Relaxed structures: Mg2BiO4

One point defect at a time was put into Mg2BiO4: Mg vacancy; Bi vacancy; C interstitial. The perfect cell has 28 atoms. Its lattice was held, and the atoms relaxed.

A neutral Mg vacancy in Mg2BiO4 (I41/amd), 28-atom cell, relaxed in r2SCAN:
{"group": "P2/m", "cell": {"a": 6.246, "b": 6.246, "c": 8.834, "beta": 90.0}, "sites": [["Bi", "2m", 0.2583, 0, 0.616], ["Bi", "2n", 0.2596, 0.5, 0.8777], ["Mg", "1d", 0.5, 0, 0], ["Mg", "1f", 0, 0.5, 0.5], ["Mg", "1h", 0.5, 0.5, 0.5], ["Mg", "4o", 0.2381, 0.2456, 0.2454], ["O", "2m", 0.0264, 0, 0.2722], ["O", "2m", 0.4677, 0, 0.2356], ["O", "2n", 0.0122, 0.5, 0.257], ["O", "2n", 0.4785, 0.5, 0.2629], ["O", "4o", 0.2518, 0.2839, 0.4845], ["O", "4o", 0.2682, 0.243, 0.0131]]}

A neutral Mg vacancy in Mg2BiO4 (I41/amd), 28-atom cell, relaxed in PBEsol:
{"group": "P2/m", "cell": {"a": 6.25, "b": 6.25, "c": 8.839, "beta": 90.0}, "sites": [["Bi", "2m", 0.2573, 0, 0.6159], ["Bi", "2n", 0.2601, 0.5, 0.8781], ["Mg", "1d", 0.5, 0, 0], ["Mg", "1f", 0, 0.5, 0.5], ["Mg", "1h", 0.5, 0.5, 0.5], ["Mg", "4o", 0.2384, 0.2465, 0.2453], ["O", "2m", 0.0276, 0, 0.2726], ["O", "2m", 0.4684, 0, 0.2367], ["O", "2n", 0.0126, 0.5, 0.2579], ["O", "2n", 0.477, 0.5, 0.2633], ["O", "4o", 0.2522, 0.2837, 0.4847], ["O", "4o", 0.2675, 0.2414, 0.0133]]}

A neutral Bi vacancy in Mg2BiO4 (I41/amd), 28-atom cell, relaxed in r2SCAN:
{"group": "P-4m2", "cell": {"a": 6.246, "c": 8.834}, "sites": [["Bi", "1b", 0.5, 0.5, 0], ["Bi", "2g", 0, 0.5, 0.7403], ["Mg", "4j", 0, 0.2488, 0.1287], ["Mg", "4k", 0.2479, 0.5, 0.3777], ["O", "4j", 0, 0.2318, 0.8867], ["O", "4j", 0, 0.3094, 0.3487], ["O", "4k", 0.2341, 0.5, 0.1288], ["O", "4k", 0.2815, 0.5, 0.6163]]}

A neutral Bi vacancy in Mg2BiO4 (I41/amd), 28-atom cell, relaxed in PBEsol:
{"group": "P-4m2", "cell": {"a": 6.25, "c": 8.839}, "sites": [["Bi", "1b", 0.5, 0.5, 0], ["Bi", "2g", 0, 0.5, 0.7413], ["Mg", "4j", 0, 0.2496, 0.1272], ["Mg", "4k", 0.2517, 0.5, 0.3772], ["O", "4j", 0, 0.2297, 0.8867], ["O", "4j", 0, 0.3153, 0.3476], ["O", "4k", 0.2338, 0.5, 0.1294], ["O", "4k", 0.2815, 0.5, 0.6153]]}

A neutral C interstitial in Mg2BiO4 (I41/amd), 28-atom cell, relaxed in r2SCAN:
29
Lattice="4.4168 0 4.4168 4.4168 0 -4.4168 0 8.8337 0" pbc="T T T"
Mg 4.343 6.754 -4.343
O 3.598 0.471 -3.598
O 3.369 5.401 -3.369
C 2.974 8.416 -2.974
O 5.321 2.986 -2.878
Bi 2.282 2.413 -2.282
Bi 6.435 6.714 -2.019
O 3.379 7.95 -1.845
O 1.296 6.032 -1.296
Mg 1.325 8.049 -1.325
O 5.412 1.097 -0.995
O 1.044 1.209 -1.044
Mg 3.2 5.456 -1.01
O 7.295 2.986 -0.904
Mg 5.261 3.275 -0.844
O 3.072 3.505 -0.71
O 5.154 5.338 -0.737
Bi 0.147 3.985 -0.147
Bi 4.209 8.76 0.208
O 1.408 7.923 0.664
O 6.262 7.95 1.038
Mg 1.165 1.044 1.156
O 3.181 5.445 1.236
Mg 5.427 5.456 1.217
O 3.149 1.354 1.268
O 5.127 3.505 1.345
Mg 3.053 3.376 1.364
O 3.752 7.923 3.009
Mg 3.261 1.044 3.251

A neutral C interstitial in Mg2BiO4 (I41/amd), 28-atom cell, relaxed in PBEsol:
29
Lattice="4.4197 0 4.4197 4.4197 0 -4.4197 0 8.8392 0" pbc="T T T"
Mg 4.331 6.754 -4.331
O 3.585 0.48 -3.585
O 3.366 5.387 -3.366
C 2.972 8.406 -2.972
O 5.328 2.992 -2.876
Bi 2.297 2.422 -2.297
Bi 6.444 6.715 -2.024
O 3.39 7.925 -1.847
O 1.283 6.026 -1.283
Mg 1.322 8.055 -1.322
O 1.052 1.211 -1.052
O 5.416 1.101 -0.997
Mg 3.204 5.469 -1.019
O 7.296 2.992 -0.908
Mg 5.261 3.28 -0.841
O 3.078 3.513 -0.71
O 5.164 5.355 -0.745
Bi 0.162 3.983 -0.162
Bi 4.208 8.766 0.212
O 1.401 7.934 0.669
O 6.266 7.925 1.03
Mg 1.163 1.047 1.162
O 3.198 5.454 1.221
Mg 5.439 5.469 1.216
O 3.15 1.361 1.27
O 5.129 3.513 1.341
Mg 3.053 3.386 1.367
O 3.751 7.934 3.019
Mg 3.258 1.047 3.256
